MgRuTe (F-43m)

MgRuTe was modelled from MgPtTe (F-43m) by replacing Pt by Ru.

How was it computed?
PBEsol: plane-wave DFT (our DFT code), gave the structure
PET-MAD-S 1.6: machine-learned potential, relaxed for itself

Computing times, on virtual CPUs of a shared AMD EPYC server
Method | k-points | One run
PBEsol (our DFT code) | 10×10×10 | 18 s on 1 CPU
r2SCAN (our DFT code) | 10×10×10 | 25 s on 1 CPU
v2-sregTM (VASP) | 10×10×10 | not given
HSE06 (our DFT code) | 8×8×8 | 41 s on 2 CPUs
PET-MAD-S 1.6 | n/a | under 1 s on 1 CPU
One run is the wall time to compute the 3-atom cell from scratch, at fixed geometry with those k-points, plus any analysis of its bands, orbitals and charges, which differs between methods.

The plasma energy is the unscreened one, from the bands' slopes on the Fermi surface, which was sampled on a fine grid of its own, and not on the k-mesh. It is not the plasmon's energy, which is shifted by transitions between bands. Among metals that have been measured, Drude fits to optical data mostly come within 10% of such values for simple and noble metals. They are up to about 40% lower for transition metals and their compounds, and lower still for strongly correlated ones. The product ρλ of resistivity and mean free path follows from the Fermi surface alone, which was sampled on a fine grid of its own, and not on the k-mesh. It assumes one mean free path λ for all electrons, and gives neither ρ nor λ by itself. The smaller it is, the less resistivity a thin film's or wire's surfaces add. As a guide to real films it is rough: among metals that have been measured, fits to resistivity against thickness match it for some, and are larger for most, at times tenfold.

What does the calculation predict?
Property | Method and value
Formation energy (eV/atom) | PBEsol gives −0.073, PET-MAD-S 1.6 gives −0.114
Volume per atom (Å³) | PBEsol gives 19.68, PET-MAD-S 1.6 gives 19.91
Drude plasma energy (mean over directions), in eV | PBEsol gives 5.41
Resistivity times mean free path, ρλ (mean over directions), in 10⁻¹⁶ Ω m² | PBEsol gives 8.4

It has no band gap in PBEsol, and the states at the Fermi level are mainly Ru d and Te p. It has none in HSE06 either.

What is known of its stability?
At 0 K, PBEsol finds no imaginary vibration in a supercell of 192 atoms, though r2SCAN in our DFT code finds an imaginary vibration in a supercell of 192 atoms, which may only come from too few k-points.

Where are the atoms?
{"space_group": "F-43m (No. 216)", "abc_angstrom": [6.181, 6.181, 6.181], "angles": [90, 90, 90], "sites": [["Mg", "4a", 0, 0, 0], ["Te", "4b", 0, 0, 0.5], ["Ru", "4c", 0.25, 0.25, 0.25]]}